Relaxed structures: HfZrGe2O8

Biaxial strain was applied to HfZrGe2O8 in the (001) plane. Positive strain is tensile. The atoms and the rest of the lattice relaxed, so that the only stress is the imposed one.

HfZrGe2O8 (I-4), -2% biaxial strain in the (001) plane, relaxed in PBE (VASP):
{"group": "I-4", "cell": {"a": 4.801, "c": 10.84}, "sites": [["Ge", "2a", 0, 0, 0], ["Ge", "2c", 0, 0.5, 0.25], ["Hf", "2b", 0, 0, 0.5], ["O", "8g", 0.1755, 0.2321, 0.3326], ["O", "8g", 0.1783, 0.7321, 0.9187], ["Zr", "2d", 0, 0.5, 0.75]]}

HfZrGe2O8 (I-4), -1% biaxial strain in the (001) plane, relaxed in PBE (VASP):
{"group": "I-4", "cell": {"a": 4.85, "c": 10.74}, "sites": [["Ge", "2a", 0, 0, 0], ["Ge", "2c", 0, 0.5, 0.25], ["Hf", "2b", 0, 0, 0.5], ["O", "8g", 0.1743, 0.2317, 0.3325], ["O", "8g", 0.1772, 0.7318, 0.9187], ["Zr", "2d", 0, 0.5, 0.75]]}

HfZrGe2O8 (I-4), +2% biaxial strain in the (001) plane, other dimensions held, relaxed in PBE (VASP):
{"group": "I-4", "cell": {"a": 4.997, "c": 10.64}, "sites": [["Ge", "2a", 0, 0, 0], ["Ge", "2c", 0, 0.5, 0.25], ["Hf", "2b", 0, 0, 0.5], ["O", "8g", 0.1706, 0.2299, 0.3313], ["O", "8g", 0.1739, 0.7304, 0.9199], ["Zr", "2d", 0, 0.5, 0.75]]}
